Relaxed structures: Cd4TeSe2S

In Cd4TeSe2S, every Cd atom was replaced by Zn or Hg. Each began in the structure of Cd4TeSe2S, and the atoms and the lattice relaxed within its symmetry.

Cd4TeSe2S (P-42m), relaxed in PW91 (SIESTA):
{"group": "P-42m", "cell": {"a": 6.257, "c": 6.256}, "sites": [["Cd", "4n", 0.2644, 0.2644, 0.2515], ["S", "1d", 0.5, 0.5, 0], ["Se", "2f", 0, 0.5, 0.5], ["Te", "1a", 0, 0, 0]]}

Zn4TeSe2S (P-42m), relaxed in PW91 (SIESTA):
{"group": "P-42m", "cell": {"a": 5.822, "c": 5.827}, "sites": [["S", "1d", 0.5, 0.5, 0], ["Se", "2f", 0, 0.5, 0.5], ["Te", "1a", 0, 0, 0], ["Zn", "4n", 0.2659, 0.2659, 0.2515]]}

Hg4TeSe2S (P-42m), relaxed in r2SCAN (VASP):
{"group": "P-42m", "cell": {"a": 6.234, "c": 6.215}, "sites": [["Hg", "4n", 0.2635, 0.2635, 0.2512], ["S", "1d", 0.5, 0.5, 0], ["Se", "2f", 0, 0.5, 0.5], ["Te", "1a", 0, 0, 0]]}

Hg4TeSe2S (P-42m), relaxed in PW91 (SIESTA):
{"group": "P-42m", "cell": {"a": 6.345, "c": 6.318}, "sites": [["Hg", "4n", 0.2648, 0.2648, 0.2511], ["S", "1d", 0.5, 0.5, 0], ["Se", "2f", 0, 0.5, 0.5], ["Te", "1a", 0, 0, 0]]}

Hg4TeSe2S (P-42m), held on the lattice of Cd4TeSe2S, relaxed in PBEsol (VASP):
{"group": "P-42m", "cell": {"a": 6.124, "c": 6.129}, "sites": [["Hg", "4n", 0.264, 0.264, 0.2511], ["S", "1d", 0.5, 0.5, 0], ["Se", "2f", 0, 0.5, 0.5], ["Te", "1a", 0, 0, 0]]}

Hg4TeSe2S (P-42m), held on the lattice of Cd4TeSe2S, relaxed in PW91 (SIESTA):
{"group": "P-42m", "cell": {"a": 6.257, "c": 6.256}, "sites": [["Hg", "4n", 0.2651, 0.2651, 0.2509], ["S", "1d", 0.5, 0.5, 0], ["Se", "2f", 0, 0.5, 0.5], ["Te", "1a", 0, 0, 0]]}
